Triclinic Cu3AgHg2Si2S8 from first principles

This crystal was derived from Cu2HgSiS4 (Pmn21) by replacing 25% of the Cu by Ag in an ordered pattern.

Structure relaxed by HSE06 in the program VASP. Also run on that structure: G0W0@PBE (VASP).

Computing times, on virtual CPUs of a shared Intel Xeon server
Method | k-points | One run
HSE06 (VASP) | 2×2×2 | 5.9 min on 12 CPUs
r2SCAN (VASP) | 3×4×4 | 4.6 min on 12 CPUs
r2SCANh (VASP) | 2×2×2 | 3.1 min on 12 CPUs
G0W0@PBE (VASP) | 2×2×2 | 19 min on 16 CPUs
evGW0@r2SCAN (VASP) | 1×2×2 | 17 min on 16 CPUs
One run is the wall time to compute the 16-atom cell from scratch, at fixed geometry with those k-points, plus any analysis of its bands, orbitals and charges, which differs between methods. Semilocal runs correct the energies, forces and stresses of HSE06 (VASP) for a coarse k-mesh, and a single run's time leaves them out.

The G0W0@PBE gap is rough, as its basis and k-mesh aren't fully converged. Spin-orbit coupling is left out of the properties listed below, though the crystal holds Hg. The formation energy's elemental references include the S8 molecule. The HSE06 k-mesh is coarse, which can put its gap about 0.1 eV off.

The crystal is triclinic (P1). Its primitive cell in extended XYZ format, in Å:
16
Lattice="7.6756 0.0059 0.0137 0.0049 6.6216 -0.004 0.0112 -0.0039 6.3651" pbc="T T T"
Si 7.653 2.124 6.326
Si 3.878 4.487 3.176
S 7.551 4.159 5.74
S 3.872 2.422 2.571
S 7.673 1.935 2.102
S 3.978 4.592 5.292
S 1.716 1.22 5.477
S 2.137 5.551 2.551
S 5.984 1.033 5.536
S 5.552 5.554 2.36
Ag 1.894 5.491 0.054
Cu 1.951 1.226 3.154
Cu 5.768 5.512 0.059
Cu 5.758 1.14 3.204
Hg 7.646 4.258 3.187
Hg 3.874 2.297 0.025

At 0 K, the machine-learned potential PET-OMat-S finds no imaginary vibration in a supercell of 64 atoms. Its HSE06 energy of mixing from Cu2HgSiS4 and Ag2HgSiS4 in the Pmn21 structure is +6 meV/atom.

Property | HSE06 | G0W0@PBE
Band gap (eV) | 1.70 | 1.13
Formation energy (eV/atom) | −0.487 | n/a
Volume per atom (Å³) | 20.22 | n/a

In HSE06 the gap is direct; the valence edge is mainly Cu d and S p; the conduction edge is mainly Hg s and S s. The self-consistent evGW0@r2SCAN in the program VASP gives a band gap of 1.24 eV. PBEsol in the program VASP disagrees on the band gap, giving 0.50 eV. optPBE-vdW typically makes a semiconductor's gap 1.0 eV too narrow. OptPBE-vdW in the program VASP disagrees on the band gap, giving 0.52 eV.